Na3V6O13 (C2/m)

The starting structure is that of Na3Ti6O13 (C2/m), with Ti replaced by V.

VASP relaxed the atoms and the lattice in PBE+U, with PBE PAW potentials (O, Na_pv, V_pv), a 520 eV cutoff, Gaussian smearing of 0.05 eV, U = 3.25 eV on V d and 6×6×3 k-points along the computed cell's own vectors. r2SCAN was run once at that geometry, with no U, from the same starting spins. The spins are collinear and spin–orbit coupling is left out, so no moment has an orbital part. An atom's moment is the part within a sphere round it, so the atoms' moments needn't add up to the cell's. In a test, such moments on V to Ni lay typically 0.2 to 0.4 μB from measured ordered moments. In a test, a search of spin orders like the one below ended with antiparallel spins for three in four known antiferromagnets, and with parallel ones for seven in eight ferromagnets.

Computing times, on virtual CPUs of a shared Intel Xeon server
Method | k-points | Work | Runs | Total CPU time
PBE+U (VASP) | 6×6×3 | 1 cell of 22 atoms, relaxed | 7 | 7.2 h
r2SCAN (VASP) | 6×6×3 | 1 cell of 22 atoms, fixed geometry | 1 | 89 min
A total includes any relaxation, mostly from another method's geometry, and further runs for band edges, spin states, other properties or references, whose cells and meshes can differ.

A machine-learned potential finds that the relaxed structure, once disturbed, distorts and gains about 8 meV per atom or more. The PBE+U formation energy is against the pure elements, each relaxed by the same method but with no U on V. It includes the fitted corrections of Wang et al. (2021) that the Materials Project uses: −0.687 eV for each O and −1.700 eV for each V. In a test on known compounds, such values lay typically 0.05 eV per atom from measured enthalpies, and over 0.18 in one case of ten. It doesn't show whether the crystal is stable against other compounds.

Net spin moment of the 22-atom cell: PBE+U gives 7.00 μB, r2SCAN gives 7.00 μB
Formation energy: PBE+U gives −2.377 eV/atom
Volume: PBE+U gives 11.83 Å³ per atom

In PBE+U the state given has parallel spins, and a gap at the computed k-points. Its spins started with sizes of 3 μB on V. The crystal was first relaxed from a start with parallel spins, and two other patterns of signs were then tried at that geometry. The first state is the one given. The nearest other had antiparallel spins that cancel, and lay 18 meV per atom of V above it. An order that wasn't tried may lie lower. The relaxation kept the symmetry of the atoms and their starting spins. Any distortions of under 0.02 Å were then averaged out.

The crystal is monoclinic, C2/m (No. 12), with a = 14.670 Å, b = 3.856 Å, c = 9.411 Å, β = 102.1°. These and the sites are of the conventional cell, and the computed one has 22 atoms.

Element | Site | Position | Spin moment in PBE+U (μB) | Spin moment in r2SCAN (μB)
O | 4i | 0.2458, 0, 0.2519 | −0.02 | −0.01
O | 4i | 0.0686, 0, 0.2838 | −0.07 | −0.09
O | 4i | 0.2967, 0, 0.5737 | −0.02 | −0.02
O | 4i | 0.1165, 0, 0.5918 | 0.04 | 0.01
O | 4i | 0.6479, 0, 0.1125 | −0.02 | −0.05
O | 4i | 0.8408, 0, 0.1025 | −0.09 | −0.12
O | 2a | 0, 0, 0 | −0.15 | −0.17
Na | 4i | 0.4547, 0, 0.1672 | 0.00 | 0.00
Na | 2d | 0, 1/2, 1/2 | 0.00 | 0.00
V | 4i | 0.1232, 0, 0.0954 | 1.48 | 1.52
V | 4i | 0.1695, 0, 0.4243 | 1.03 | 1.01
V | 4i | 0.2221, 0, 0.7602 | 1.10 | 1.14